Relaxed structures: Sn3Ge4Si5

One point defect at a time was put into Sn3Ge4Si5: Ge-on-Si antisite (site 3 of 5); Si vacancy (site 4 of 5); Si vacancy (site 5 of 5). The perfect cell has 24 atoms. Its lattice was held, and the atoms relaxed.

A neutral Ge-on-Si antisite (site 3 of 5) in Sn3Ge4Si5 (Pm), 24-atom cell, relaxed in r2SCAN:
24
Lattice="0 -8.2036 0 -7.1084 -4.1018 0.0021 0.0029 4.1018 -10.0488" pbc="T T T"
Ge -2.333 -4.108 -8.575
Ge -2.333 0.006 -8.575
Si -5.948 -6.153 -8.541
Si -5.955 -2.051 -8.545
Sn -3.579 -6.153 -7.654
Sn -3.577 -2.051 -7.674
Sn -7.076 -8.201 -7.532
Sn -7.076 -4.104 -7.532
Ge -7.099 -8.2 -4.865
Sn -3.56 -6.153 -4.86
Ge -7.099 -4.105 -4.865
Sn -3.554 -2.051 -4.871
Si -1.079 -6.153 -4.097
Si -1.081 -2.051 -4.063
Si -4.846 -8.207 -4.01
Si -4.846 -4.098 -4.01
Ge -1.125 -6.153 -1.701
Si -1.129 -2.051 -1.705
Ge -4.798 -8.206 -1.61
Ge -4.798 -4.1 -1.61
Ge -2.34 -8.23 -0.967
Ge -2.34 -4.075 -0.967
Si -5.941 -10.255 -0.834
Si -5.972 -6.153 -0.845

A neutral Ge-on-Si antisite (site 3 of 5) in Sn3Ge4Si5 (Pm), 24-atom cell, relaxed in PBEsol:
24
Lattice="0 -8.1876 0 -7.0955 -4.0938 -0.002 -0.0028 4.0938 -10.0242" pbc="T T T"
Ge -2.331 -4.101 -8.559
Ge -2.331 0.008 -8.559
Si -5.944 -6.141 -8.526
Si -5.952 -2.047 -8.529
Sn -3.577 -2.047 -7.656
Sn -3.581 -6.141 -7.632
Sn -7.067 -8.185 -7.512
Sn -7.067 -4.096 -7.512
Ge -7.09 -8.184 -4.857
Ge -7.09 -4.098 -4.857
Sn -3.548 -2.047 -4.859
Sn -3.555 -6.141 -4.846
Si -1.078 -6.141 -4.089
Si -1.08 -2.047 -4.054
Si -4.84 -8.192 -4.001
Si -4.84 -4.089 -4.001
Ge -1.122 -6.141 -1.696
Si -1.126 -2.047 -1.7
Ge -4.791 -8.19 -1.603
Ge -4.791 -4.092 -1.603
Ge -2.337 -8.215 -0.976
Ge -2.337 -4.066 -0.976
Si -5.963 -6.141 -0.85
Si -5.931 -10.234 -0.838

A neutral Si vacancy (site 4 of 5) in Sn3Ge4Si5 (Pm), 24-atom cell, relaxed in r2SCAN:
23
Lattice="0 -8.2036 0 -7.1084 -4.1018 0.0021 0.0029 4.1018 -10.0488" pbc="T T T"
Si -5.93 -6.141 -8.583
Ge -2.406 -4.102 -8.554
Si -5.93 -2.063 -8.583
Ge -2.328 0 -8.576
Sn -7.103 -8.204 -7.587
Sn -3.593 -6.191 -7.579
Sn -3.593 -2.013 -7.579
Sn -7.066 -4.102 -7.535
Ge -7.073 -4.102 -4.853
Ge -0.127 -4.102 -4.905
Sn -3.633 -6.363 -4.724
Sn -3.633 -1.841 -4.724
Si -1.087 -6.18 -4.043
Si -4.811 -4.102 -4.012
Si -1.087 -2.024 -4.043
Ge -4.715 -8.204 -1.862
Si -1.091 -6.157 -1.683
Si -1.091 -2.047 -1.683
Ge -4.785 -4.102 -1.615
Ge -2.316 -8.204 -0.984
Ge -2.308 -4.102 -0.98
Si -5.914 -10.221 -0.907
Si -5.914 -6.186 -0.907

A neutral Si vacancy (site 4 of 5) in Sn3Ge4Si5 (Pm), 24-atom cell, relaxed in PBEsol:
23
Lattice="0 -8.1876 0 -7.0955 -4.0938 -0.002 -0.0028 4.0938 -10.0242" pbc="T T T"
Si -5.923 -6.127 -8.582
Si -5.923 -2.06 -8.582
Ge -2.329 0 -8.567
Ge -2.41 -4.094 -8.522
Sn -7.085 -8.188 -7.551
Sn -3.6 -6.186 -7.527
Sn -7.056 -4.094 -7.507
Sn -3.6 -2.001 -7.527
Ge -7.068 -4.094 -4.829
Ge -0.005 -4.094 -4.848
Sn -3.671 -6.422 -4.668
Sn -3.671 -1.765 -4.668
Si -1.098 -6.156 -4.054
Si -1.098 -2.031 -4.054
Si -4.793 -4.094 -4.027
Ge -4.708 -8.188 -1.918
Si -1.091 -6.149 -1.693
Si -1.091 -2.038 -1.693
Ge -4.782 -4.094 -1.628
Ge -2.318 -8.188 -0.986
Ge -2.307 -4.094 -0.998
Si -5.903 -10.195 -0.93
Si -5.903 -6.18 -0.93

A neutral Si vacancy (site 5 of 5) in Sn3Ge4Si5 (Pm), 24-atom cell, relaxed in r2SCAN:
23
Lattice="0 -8.2036 0 -7.1084 -4.1018 0.0021 0.0029 4.1018 -10.0488" pbc="T T T"
Si -5.901 -6.153 -8.443
Ge -2.414 -3.95 -8.427
Ge -2.414 -0.152 -8.427
Sn -4.357 -2.051 -7.914
Sn -3.505 -6.153 -7.594
Sn -7.068 -8.218 -7.406
Sn -7.068 -4.087 -7.406
Sn -3.596 -2.051 -4.913
Sn -3.532 -6.153 -4.778
Ge -7.094 -8.184 -4.715
Ge -7.094 -4.122 -4.715
Si -4.823 -8.205 -3.928
Si -1.06 -6.153 -3.943
Si -4.823 -4.101 -3.928
Si -1.1 -2.051 -3.917
Si -1.078 -6.153 -1.586
Ge -4.699 -8.22 -1.51
Ge -4.699 -4.086 -1.51
Si -1.008 -2.051 -1.489
Si -5.91 -10.255 -0.75
Ge -2.248 -8.21 -0.828
Ge -2.248 -4.096 -0.828
Si -5.775 -6.153 -0.655

A neutral Si vacancy (site 5 of 5) in Sn3Ge4Si5 (Pm), 24-atom cell, relaxed in PBEsol:
23
Lattice="0 -8.1876 0 -7.0955 -4.0938 -0.002 -0.0028 4.0938 -10.0242" pbc="T T T"
Si -5.905 -6.141 -8.413
Ge -2.426 -3.884 -8.383
Ge -2.426 -0.21 -8.383
Sn -4.531 -2.047 -7.951
Sn -3.493 -6.141 -7.593
Sn -7.044 -8.244 -7.398
Sn -7.044 -4.038 -7.398
Sn -3.57 -2.047 -4.94
Sn -3.517 -6.141 -4.779
Ge -7.075 -8.167 -4.71
Ge -7.075 -4.115 -4.71
Si -4.805 -8.196 -3.925
Si -1.052 -6.141 -3.937
Si -4.805 -4.085 -3.925
Si -1.097 -2.047 -3.901
Si -1.066 -6.141 -1.584
Ge -4.679 -8.204 -1.505
Ge -4.679 -4.077 -1.505
Si -0.994 -2.047 -1.471
Ge -2.236 -8.188 -0.815
Ge -2.236 -4.094 -0.815
Si -5.892 -10.234 -0.745
Si -5.757 -6.141 -0.633
